Relaxed structures: NbFeNiGa

In NbFeNiGa, one Fe atom in 8 was replaced by Zn or Pt. All runs used one cell of 32 atoms, in which the atoms and the lattice relaxed.

NbFeNiGa (I-4m2), relaxed in PBEsol:
{"group": "I-4m2", "cell": {"a": 3.849, "c": 6.874}, "sites": [["Fe", "2c", 0, 0.5, 0.25], ["Ga", "2b", 0, 0, 0.5], ["Nb", "2a", 0, 0, 0], ["Ni", "2d", 0, 0.5, 0.75]]}

NbFeNiGa (I-4m2), relaxed in HSE06:
{"group": "I-4m2", "cell": {"a": 3.894, "c": 6.76}, "sites": [["Fe", "2c", 0, 0.5, 0.25], ["Ga", "2b", 0, 0, 0.5], ["Nb", "2a", 0, 0, 0], ["Ni", "2d", 0, 0.5, 0.75]]}

Zn substituting for Fe in NbFeNiGa (I-4m2), 1 in 8, spin-polarized, relaxed in PBEsol:
{"group": "I-4m2", "cell": {"a": 7.767, "c": 13.667}, "sites": [["Fe", "2b", 0, 0, 0.5], ["Fe", "4f", 0, 0.5, 0.0018], ["Fe", "8h", 0.2472, 0.2528, 0.75], ["Ga", "8i", 0, 0.2467, 0.6243], ["Ga", "8i", 0, 0.253, 0.1284], ["Nb", "8i", 0, 0.2473, 0.375], ["Nb", "8i", 0, 0.2588, 0.8735], ["Ni", "2c", 0, 0.5, 0.25], ["Ni", "2d", 0, 0.5, 0.75], ["Ni", "4e", 0, 0, 0.2458], ["Ni", "8g", 0.2491, 0.2491, 0.5], ["Zn", "2a", 0, 0, 0]]}

Pt substituting for Fe in NbFeNiGa (I-4m2), 1 in 8, relaxed in PBEsol:
{"group": "I-4m2", "cell": {"a": 7.734, "c": 13.843}, "sites": [["Fe", "2b", 0, 0, 0.5], ["Fe", "4f", 0, 0.5, 0.0017], ["Fe", "8h", 0.2476, 0.2524, 0.75], ["Ga", "8i", 0, 0.247, 0.6235], ["Ga", "8i", 0, 0.2528, 0.1313], ["Nb", "8i", 0, 0.2498, 0.3753], ["Nb", "8i", 0, 0.2584, 0.8714], ["Ni", "2c", 0, 0.5, 0.25], ["Ni", "2d", 0, 0.5, 0.75], ["Ni", "4e", 0, 0, 0.25], ["Ni", "8g", 0.2494, 0.2494, 0.5], ["Pt", "2a", 0, 0, 0]]}

Pt substituting for Fe in NbFeNiGa (I-4m2), 1 in 8, relaxed in r2SCAN:
{"group": "I-4m2", "cell": {"a": 7.805, "c": 13.779}, "sites": [["Fe", "2b", 0, 0, 0.5], ["Fe", "4f", 0, 0.5, 0.0015], ["Fe", "8h", 0.2478, 0.2522, 0.75], ["Ga", "8i", 0, 0.2469, 0.6238], ["Ga", "8i", 0, 0.2532, 0.131], ["Nb", "8i", 0, 0.2497, 0.3752], ["Nb", "8i", 0, 0.2584, 0.8716], ["Ni", "2c", 0, 0.5, 0.25], ["Ni", "2d", 0, 0.5, 0.75], ["Ni", "4e", 0, 0, 0.2498], ["Ni", "8g", 0.2485, 0.2485, 0.5], ["Pt", "2a", 0, 0, 0]]}

Pt substituting for Fe in NbFeNiGa (I-4m2), 1 in 8, relaxed in HSE06:
{"group": "I-4m2", "cell": {"a": 7.824, "c": 13.63}, "sites": [["Fe", "2b", 0, 0, 0.5], ["Fe", "4f", 0, 0.5, 0.0014], ["Fe", "8h", 0.247, 0.253, 0.75], ["Ga", "8i", 0, 0.2461, 0.6239], ["Ga", "8i", 0, 0.2541, 0.1299], ["Nb", "8i", 0, 0.2489, 0.3746], ["Nb", "8i", 0, 0.2593, 0.8723], ["Ni", "2c", 0, 0.5, 0.25], ["Ni", "2d", 0, 0.5, 0.75], ["Ni", "4e", 0, 0, 0.2479], ["Ni", "8g", 0.2476, 0.2476, 0.5], ["Pt", "2a", 0, 0, 0]]}
